Relaxed structures: Ge4Si5C5

A uniaxial stress strained Ge4Si5C5 along [100]. Positive strain is tensile. Indices refer to the conventional cell of the ordered crystal (Cm). The atoms and the rest of the lattice relaxed, so that the only stress is the imposed one.

Ge4Si5C5 (Cm), relaxed in PBE (GPAW):
{"group": "Cm", "cell": {"a": 16.154, "b": 3.236, "c": 8.008, "beta": 111.79}, "sites": [["C", "2a", 0.037, 0.5, 0.2007], ["C", "2a", 0.3818, 0.5, 0.3162], ["C", "2a", 0.4355, 0, 0.8328], ["C", "2a", 0.445, 0, 0.0368], ["C", "2a", 0.4758, 0.5, 0.4754], ["Ge", "2a", 0.124, 0, 0.2338], ["Ge", "2a", 0.139, 0, 0.9457], ["Ge", "2a", 0.3133, 0, 0.6295], ["Ge", "2a", 0.4849, 0.5, 0.742], ["Si", "2a", 0.036, 0.5, 0.4398], ["Si", "2a", 0.194, 0.5, 0.5907], ["Si", "2a", 0.2341, 0.5, 0.8972], ["Si", "2a", 0.3143, 0, 0.3299], ["Si", "2a", 0.3853, 0.5, 0.0794]]}

Ge4Si5C5 (Cm), -1.2% uniaxial strain along [100], relaxed in r2SCAN (VASP):
{"group": "Cm", "cell": {"a": 15.189, "b": 3.316, "c": 8.088, "beta": 110.78}, "sites": [["C", "2a", 0.0245, 0, 0.5294], ["C", "2a", 0.0541, 0.5, 0.959], ["C", "2a", 0.065, 0.5, 0.168], ["C", "2a", 0.126, 0, 0.6864], ["C", "2a", 0.4546, 0, 0.7966], ["Ge", "2a", 0.0163, 0, 0.2606], ["Ge", "2a", 0.1911, 0.5, 0.3669], ["Ge", "2a", 0.3601, 0.5, 0.0662], ["Ge", "2a", 0.3709, 0.5, 0.7856], ["Si", "2a", 0.1153, 0, 0.9171], ["Si", "2a", 0.191, 0.5, 0.6544], ["Si", "2a", 0.2685, 0, 0.1018], ["Si", "2a", 0.3012, 0, 0.3936], ["Si", "2a", 0.4615, 0, 0.5644]]}

Ge4Si5C5 (Cm), -1.2% uniaxial strain along [100], relaxed in PBE (GPAW):
{"group": "Cm", "cell": {"a": 15.97, "b": 3.241, "c": 8.026, "beta": 111.44}, "sites": [["C", "2a", 0.0251, 0, 0.5263], ["C", "2a", 0.0542, 0.5, 0.9622], ["C", "2a", 0.0641, 0.5, 0.1661], ["C", "2a", 0.1199, 0, 0.6845], ["C", "2a", 0.4616, 0, 0.7989], ["Ge", "2a", 0.0153, 0, 0.2592], ["Ge", "2a", 0.1865, 0.5, 0.3685], ["Ge", "2a", 0.3611, 0.5, 0.0558], ["Ge", "2a", 0.3741, 0.5, 0.767], ["Si", "2a", 0.1146, 0, 0.9198], ["Si", "2a", 0.1872, 0.5, 0.6679], ["Si", "2a", 0.2656, 0, 0.1041], ["Si", "2a", 0.3063, 0, 0.4084], ["Si", "2a", 0.4643, 0, 0.5614]]}

Ge4Si5C5 (Cm), -2.4% uniaxial strain along [100], relaxed in r2SCAN (VASP):
{"group": "Cm", "cell": {"a": 15.004, "b": 3.324, "c": 8.092, "beta": 110.34}, "sites": [["C", "2a", 0.0247, 0, 0.53], ["C", "2a", 0.054, 0.5, 0.9588], ["C", "2a", 0.0647, 0.5, 0.1677], ["C", "2a", 0.1266, 0, 0.6865], ["C", "2a", 0.4543, 0, 0.7966], ["Ge", "2a", 0.0162, 0, 0.261], ["Ge", "2a", 0.191, 0.5, 0.3665], ["Ge", "2a", 0.3598, 0.5, 0.0657], ["Ge", "2a", 0.3705, 0.5, 0.7854], ["Si", "2a", 0.1152, 0, 0.9167], ["Si", "2a", 0.1915, 0.5, 0.6541], ["Si", "2a", 0.2683, 0, 0.1026], ["Si", "2a", 0.3015, 0, 0.3934], ["Si", "2a", 0.4617, 0, 0.5651]]}

Ge4Si5C5 (Cm), -2.4% uniaxial strain along [100], relaxed in PBE (GPAW):
{"group": "Cm", "cell": {"a": 15.776, "b": 3.25, "c": 8.043, "beta": 111.08}, "sites": [["C", "2a", 0.0398, 0.5, 0.2016], ["C", "2a", 0.3782, 0.5, 0.3147], ["C", "2a", 0.4364, 0, 0.8352], ["C", "2a", 0.4465, 0, 0.039], ["C", "2a", 0.474, 0.5, 0.4719], ["Ge", "2a", 0.1275, 0, 0.2316], ["Ge", "2a", 0.139, 0, 0.9425], ["Ge", "2a", 0.3135, 0, 0.634], ["Ge", "2a", 0.4846, 0.5, 0.7398], ["Si", "2a", 0.0354, 0.5, 0.4374], ["Si", "2a", 0.1935, 0.5, 0.5922], ["Si", "2a", 0.2347, 0.5, 0.8943], ["Si", "2a", 0.3113, 0, 0.3351], ["Si", "2a", 0.3855, 0.5, 0.0809]]}

Ge4Si5C5 (Cm), -3.6% uniaxial strain along [100], relaxed in r2SCAN (VASP):
{"group": "Cm", "cell": {"a": 14.819, "b": 3.337, "c": 8.102, "beta": 109.94}, "sites": [["C", "2a", 0.0248, 0, 0.5306], ["C", "2a", 0.054, 0.5, 0.9585], ["C", "2a", 0.0646, 0.5, 0.1674], ["C", "2a", 0.1272, 0, 0.6865], ["C", "2a", 0.4538, 0, 0.7966], ["Ge", "2a", 0.0163, 0, 0.2615], ["Ge", "2a", 0.191, 0.5, 0.3664], ["Ge", "2a", 0.3597, 0.5, 0.0655], ["Ge", "2a", 0.3701, 0.5, 0.7859], ["Si", "2a", 0.115, 0, 0.9161], ["Si", "2a", 0.1919, 0.5, 0.6535], ["Si", "2a", 0.2682, 0, 0.1031], ["Si", "2a", 0.3016, 0, 0.3927], ["Si", "2a", 0.462, 0, 0.5658]]}

Ge4Si5C5 (Cm), -3.6% uniaxial strain along [100], relaxed in PBE (GPAW):
{"group": "Cm", "cell": {"a": 15.582, "b": 3.293, "c": 8.063, "beta": 110.92}, "sites": [["C", "2a", 0.0263, 0, 0.5299], ["C", "2a", 0.0532, 0.5, 0.9599], ["C", "2a", 0.0637, 0.5, 0.164], ["C", "2a", 0.1237, 0, 0.6857], ["C", "2a", 0.4583, 0, 0.7983], ["Ge", "2a", 0.0158, 0, 0.2604], ["Ge", "2a", 0.1884, 0.5, 0.3636], ["Ge", "2a", 0.3598, 0.5, 0.0614], ["Ge", "2a", 0.3715, 0.5, 0.7739], ["Si", "2a", 0.1148, 0, 0.9185], ["Si", "2a", 0.1895, 0.5, 0.6593], ["Si", "2a", 0.266, 0, 0.1065], ["Si", "2a", 0.305, 0, 0.4046], ["Si", "2a", 0.464, 0, 0.5638]]}

Ge4Si5C5 (Cm), -3.6% uniaxial strain along [100], other dimensions held, relaxed in r2SCAN (VASP):
{"group": "Cm", "cell": {"a": 14.82, "b": 3.308, "c": 8.045, "beta": 110.49}, "sites": [["C", "2a", 0.0248, 0, 0.5292], ["C", "2a", 0.0539, 0.5, 0.9591], ["C", "2a", 0.0645, 0.5, 0.1674], ["C", "2a", 0.1274, 0, 0.6873], ["C", "2a", 0.4539, 0, 0.7962], ["Ge", "2a", 0.0162, 0, 0.2613], ["Ge", "2a", 0.1908, 0.5, 0.3668], ["Ge", "2a", 0.3594, 0.5, 0.0642], ["Ge", "2a", 0.37, 0.5, 0.7836], ["Si", "2a", 0.1151, 0, 0.9171], ["Si", "2a", 0.1921, 0.5, 0.6548], ["Si", "2a", 0.2684, 0, 0.1038], ["Si", "2a", 0.3016, 0, 0.3945], ["Si", "2a", 0.462, 0, 0.5647]]}

Ge4Si5C5 (Cm), -3.6% uniaxial strain along [100], other dimensions held, relaxed in PBE (GPAW):
{"group": "Cm", "cell": {"a": 15.583, "b": 3.236, "c": 7.965, "beta": 111.08}, "sites": [["C", "2a", 0.0273, 0, 0.5288], ["C", "2a", 0.0526, 0.5, 0.9598], ["C", "2a", 0.0626, 0.5, 0.1639], ["C", "2a", 0.1243, 0, 0.687], ["C", "2a", 0.4587, 0, 0.7972], ["Ge", "2a", 0.0151, 0, 0.2604], ["Ge", "2a", 0.1865, 0.5, 0.3629], ["Ge", "2a", 0.3599, 0.5, 0.058], ["Ge", "2a", 0.3707, 0.5, 0.7665], ["Si", "2a", 0.1144, 0, 0.9196], ["Si", "2a", 0.1905, 0.5, 0.6633], ["Si", "2a", 0.2649, 0, 0.1093], ["Si", "2a", 0.3071, 0, 0.4116], ["Si", "2a", 0.4653, 0, 0.5619]]}
